Monoclinic PbSnSTe from first principles

The starting structure is that of PbS (Fm-3m), with 1/2 of the Pb replaced by Sn and 1/2 of the S replaced by Te in one ordered arrangement.

Our DFT code relaxed the cell in HSE06, with our DFT code's soft PAW datasets, plane waves to 420 eV, Gaussian smearing of 0.02 eV, and energies, forces and stresses corrected to twice the k-points along each axis by r2SCAN's change. A copy was also relaxed with r2SCAN (our DFT code) and r2SCAN+rVV10+SOC (our DFT code).

Computing times, on virtual CPUs of a shared AMD EPYC server
Method | k-points | One run
HSE06 (our DFT code) | 3×5×3 | 35 s on 2 CPUs
r2SCAN (our DFT code) | 4×6×4 | 54 s on 1 CPU
r2SCAN+rVV10+SOC (our DFT code) | 4×6×4 | 61 s on 2 CPUs
PBE0-1/3+SOC (our DFT code) | 2×4×2 | 2.5 min on 4 CPUs
G0W0@r2SCAN (VASP) | 2×4×2 | not given
evGW@r2SCAN (VASP) | 2×4×2 | not given
One run is the wall time to compute the 8-atom cell from scratch, at fixed geometry with those k-points, plus any analysis of its bands, orbitals and charges, which differs between methods. Semilocal runs correct the energies, forces and stresses of HSE06 (our DFT code) and PBE0-1/3+SOC (our DFT code) for a coarse k-mesh, and a single run's time leaves them out.

The formation energy's elemental references include the S8 molecule.

The crystal is monoclinic (P21/m). Its primitive cell in fractional coordinates:
a, b, c = 7.684, 4.365, 7.571 Å; α, β, γ = 90°, 109.99°, 90°
S 0.2171 0.75 0.5005
S 0.7829 0.25 0.4995
Sn 0.9952 0.75 0.7102
Sn 0.0048 0.25 0.2898
Te 0.7483 0.75 0.0017
Te 0.2517 0.25 0.9983
Pb 0.5114 0.75 0.2595
Pb 0.4886 0.25 0.7405

Property | HSE06 | r2SCAN | r2SCAN+rVV10+SOC
Band gap (eV) | 0.86 | 0.69 | 0.22
Formation energy (eV/atom) | −0.394 | −0.447 | −0.429
Volume per atom (Å³) | 29.83 | 29.80 | 28.91
Harmonic-mean hole mass (m_e) | n/a | 0.13 | n/a

In HSE06 the gap is nearly direct. evGW@r2SCAN tends to overestimate gaps. The self-consistent evGW@r2SCAN in the program VASP gives a band gap of 0.81 eV. PBE0-1/3 typically makes a semiconductor's gap 1.1 eV too wide. The hybrid PBE0-1/3+SOC in our DFT code disagrees on the band gap, giving 1.70 eV.

The polar vibrations of monochalcogenides of Ge, Sn or Pb are sensitive to the pseudopotential, the basis and, with a narrow gap or none, the k-mesh. Under one functional, two programs can differ on them by tens of cm⁻¹, and even on whether the cell is stable, so a difference between methods needn't come from the functional. At 0 K, HSE06 finds it unstable, with imaginary vibration at the zone centre (down to 34i cm⁻¹), though PBEsol in our DFT code finds no imaginary vibration at the zone centre.